Hexagonal K5NiP2 from first principles

The starting structure is that of K5AuP2 (P63/mmc), with Au replaced by Ni.

VASP relaxed the atoms and the lattice in PBE, with PBE PAW potentials (P, K_sv, Ni_pv), a 520 eV cutoff, Gaussian smearing of 0.1 eV and 6×6×2 k-points along the computed cell's own vectors. The spins are collinear and spin–orbit coupling is left out, so no moment has an orbital part. An atom's moment is the part within a sphere round it, so the atoms' moments needn't add up to the cell's. In a test, such moments on V to Ni lay typically 0.2 to 0.4 μB from measured ordered moments. In a test, a search of spin orders like the one below ended with antiparallel spins for three in four known antiferromagnets, and with parallel ones for seven in eight ferromagnets.

Computing times, on virtual CPUs of a shared Intel Xeon server
Method | k-points | Work | Runs | Total CPU time
PBE (VASP) | 6×6×2 | 1 cell of 16 atoms, relaxed | 3 | 70 min
A total includes any relaxation, mostly from another method's geometry, and further runs for band edges, spin states, other properties or references, whose cells and meshes can differ.

The PBE formation energy is against the pure elements, each relaxed by the same method, and has no fitted corrections. In a test on known compounds, such values lay typically 0.05 eV per atom from measured enthalpies, and over 0.18 in one case of ten. It doesn't show whether the crystal is stable against other compounds.

Property | Method and value
Net spin moment of the 16-atom cell | PBE gives 2.01 μB
Formation energy | PBE gives −0.249 eV/atom
Volume | PBE gives 31.78 Å³ per atom

In PBE the state given has parallel spins, and no gap or one of under 0.1 eV. Its spins started with sizes of 1.5 μB on Ni. The crystal was first relaxed from a start with parallel spins, and one other pattern of signs was then tried at that geometry. The first state is the one given. The other had antiparallel spins that cancel, and lay 2 meV per atom of Ni above it. So small a difference leaves the true order open. The relaxation kept the symmetry of the atoms and their starting spins. Any distortions of under 0.02 Å were then averaged out.

The crystal is hexagonal (P63/mmc). Its 16-atom cell in fractional coordinates:
a, b, c = 5.661, 5.661, 18.322 Å; α, β, γ = 90°, 90°, 120°
P 0.3333 0.6667 0.1311
P 0.6667 0.3333 0.6311
P 0.6667 0.3333 0.8689
P 0.3333 0.6667 0.3689
K 0 0 0.8513
K 0 0 0.6487
K 0.3333 0.6667 0.75
K 0 0 0.3513
K 0.3333 0.6667 0.5485
K 0.6667 0.3333 0.25
K 0.6667 0.3333 0.4515
K 0.6667 0.3333 0.0485
K 0.3333 0.6667 0.9515
K 0 0 0.1487
Ni 0.6667 0.3333 0.75
Ni 0.3333 0.6667 0.25

Spin moments in μB, in the same order of atoms:
PBE: 0.08 0.08 0.08 0.08 0.00 0.00 0.00 0.00 0.00 0.00 0.00 0.00 0.00 0.00 0.61 0.61